Relaxed structures: CoNi4Si10

One point defect at a time was put into CoNi4Si10: Si vacancy (next to 1 Co and 3 Ni); Si vacancy (next to 4 Ni); Ni vacancy (site 1 of 2). The perfect cell has 30 atoms. Its lattice was held, and the atoms relaxed.

CoNi4Si10 (Immm), relaxed in PBE:
{"group": "Immm", "cell": {"a": 3.837, "b": 5.396, "c": 19.188}, "sites": [["Co", "2a", 0, 0, 0], ["Ni", "4i", 0, 0, 0.2004], ["Ni", "4i", 0, 0, 0.3995], ["Si", "4h", 0, 0.2528, 0.5], ["Si", "8l", 0, 0.2481, 0.0985], ["Si", "8l", 0, 0.2509, 0.3005]]}

A neutral Si vacancy (next to 1 Co and 3 Ni) in CoNi4Si10 (Immm), 30-atom cell, relaxed in PBE:
29
Lattice="3.837 5.3961 0 -3.837 5.3961 0 -1.9185 -2.6981 9.5939" pbc="T T T"
Co -0.001 5.401 0.004
Co -0.001 10.747 0.066
Si 0.003 1.341 1.879
Ni 1.919 2.707 1.929
Si -0.001 4.063 1.876
Si -0.004 6.743 1.855
Si 0.001 9.45 1.905
Ni -1.92 2.706 1.958
Ni 0.003 0.005 3.849
Si -1.918 1.343 3.838
Si 1.921 4.054 3.838
Ni -0.002 5.402 3.823
Si -1.918 6.732 3.804
Si -1.921 4.058 3.864
Ni -1.918 2.701 5.742
Ni -1.919 8.058 5.693
Si -0.005 1.354 5.786
Si -3.871 4.035 5.805
Si 0.035 4.04 5.795
Si 0.005 6.747 5.776
Si -1.916 1.321 7.71
Si -1.919 4.035 7.703
Ni -3.809 5.412 7.667
Ni -0.027 5.413 7.665
Si -1.92 6.831 7.705
Si -3.876 4.018 9.548
Si -3.833 1.362 9.582
Si -0.006 1.367 9.574
Si 0.039 4.023 9.557

A neutral Si vacancy (next to 4 Ni) in CoNi4Si10 (Immm), 30-atom cell, relaxed in PBE:
29
Lattice="3.837 5.3961 0 -3.837 5.3961 0 -1.9185 -2.6981 9.5939" pbc="T T T"
Co 0.005 0.016 -0.001
Si -1.922 4.07 0.032
Si 1.921 4.072 0.022
Si 1.917 6.73 0.005
Si -0.003 1.339 1.917
Ni -1.92 2.699 1.922
Si 0.033 4.06 1.913
Si 0.002 6.73 1.905
Ni -1.918 8.071 1.898
Si -0.033 9.456 1.925
Si -1.917 1.286 3.82
Si -1.92 4.044 3.826
Ni -3.807 5.403 3.848
Ni -0.03 5.403 3.842
Si -1.92 6.796 3.833
Si -0.004 1.353 5.744
Ni -1.92 2.695 5.745
Si -3.872 4.037 5.731
Si 0.036 4.039 5.733
Si 0.002 6.744 5.746
Ni -1.918 8.061 5.8
Si -1.916 -1.353 7.693
Ni 0.005 0.012 7.67
Si -1.92 1.361 7.696
Si -1.921 4.04 7.663
Ni -0.005 5.404 7.681
Si -1.916 6.752 7.73
Co -1.923 2.71 9.565
Si -3.834 4.031 9.581

A neutral Ni vacancy (site 1 of 2) in CoNi4Si10 (Immm), 30-atom cell, relaxed in PBE:
29
Lattice="3.837 5.3961 0 -3.837 5.3961 0 -1.9185 -2.6981 9.5939" pbc="T T T"
Si 0.004 1.327 1.863
Ni -1.918 2.698 1.898
Ni 1.918 2.698 1.932
Si 0.007 4.07 1.904
Si -0.007 6.722 1.904
Si -0.004 9.466 1.863
Ni 0 0 3.807
Si -1.913 1.358 3.826
Si -1.924 4.038 3.826
Si 1.922 4.039 3.836
Si -1.922 6.754 3.836
Ni 0 5.396 3.916
Si 0.001 1.356 5.748
Si -3.838 4.04 5.748
Ni -1.918 2.698 5.772
Ni 1.918 2.698 5.771
Si 0.001 4.094 5.908
Si -0.001 6.698 5.908
Ni 0 0 7.648
Si -2.003 -1.277 7.692
Si -1.999 1.283 7.706
Si -1.838 4.113 7.706
Si -1.834 6.673 7.692
Si -3.84 1.321 9.521
Co 1.918 2.698 9.541
Si 0.003 4.075 9.521
Si 0.001 1.363 9.577
Co -1.918 2.698 9.576
Si -3.838 4.034 9.577
